Relaxed structures: CuCrGe2O6

In CuCrGe2O6, one Cr atom in 4 was replaced by Ti or Co. All runs used one cell of 40 atoms, in which the atoms and the lattice relaxed.

CuCrGe2O6 (R3), spin-polarized, relaxed in PBE (Quantum ESPRESSO):
{"group": "R3", "cell": {"a": 5.026, "c": 13.941}, "sites": [["Cr", "3a", 0, 0, 0.6475], ["Cu", "3a", 0, 0, 0.3884], ["Ge", "3a", 0, 0, 0.1553], ["Ge", "3a", 0, 0, 0.8453], ["O", "9b", 0.0162, 0.6702, 0.9041], ["O", "9b", 0.0198, 0.3965, 0.4171]]}

Ti substituting for Cr in CuCrGe2O6 (R3), 1 in 4, spin-polarized, relaxed in PBE (Quantum ESPRESSO):
{"group": "R3", "cell": {"a": 10.065, "c": 14.07}, "sites": [["Cr", "9b", 0.0012, 0.5009, 0.3534], ["Cu", "3a", 0, 0, 0.6126], ["Cu", "9b", 0.1679, 0.8312, 0.944], ["Ge", "3a", 0, 0, 0.1521], ["Ge", "3a", 0, 0, 0.845], ["Ge", "9b", 0.1663, 0.8312, 0.49], ["Ge", "9b", 0.1668, 0.8332, 0.1777], ["O", "9b", 0.0089, 0.1736, 0.0959], ["O", "9b", 0.009, 0.8112, 0.5823], ["O", "9b", 0.0094, 0.6732, 0.0964], ["O", "9b", 0.0095, 0.3109, 0.5818], ["O", "9b", 0.0233, 0.8659, 0.2485], ["O", "9b", 0.1607, 0.003, 0.7637], ["O", "9b", 0.1647, 0.496, 0.0955], ["O", "9b", 0.1761, 0.1457, 0.9165], ["Ti", "3a", 0, 0, 0.3534]]}

Co substituting for Cr in CuCrGe2O6 (R3), 1 in 4, spin-polarized, relaxed in PBE (Quantum ESPRESSO):
{"group": "R3", "cell": {"a": 10.05, "c": 13.966}, "sites": [["Co", "3a", 0, 0, 0.3583], ["Cr", "9b", 0.0003, 0.5008, 0.3526], ["Cu", "3a", 0, 0, 0.6118], ["Cu", "9b", 0.168, 0.8291, 0.9511], ["Ge", "3a", 0, 0, 0.1555], ["Ge", "3a", 0, 0, 0.8454], ["Ge", "9b", 0.0002, 0.4988, 0.8438], ["Ge", "9b", 0.1665, 0.3342, 0.4879], ["O", "9b", 0, 0.1584, 0.7633], ["O", "9b", 0.0063, 0.172, 0.0938], ["O", "9b", 0.0094, 0.6717, 0.0937], ["O", "9b", 0.0101, 0.8123, 0.5817], ["O", "9b", 0.0111, 0.3136, 0.5845], ["O", "9b", 0.0232, 0.8632, 0.245], ["O", "9b", 0.159, 0.4849, 0.0965], ["O", "9b", 0.1768, 0.1473, 0.9159]]}
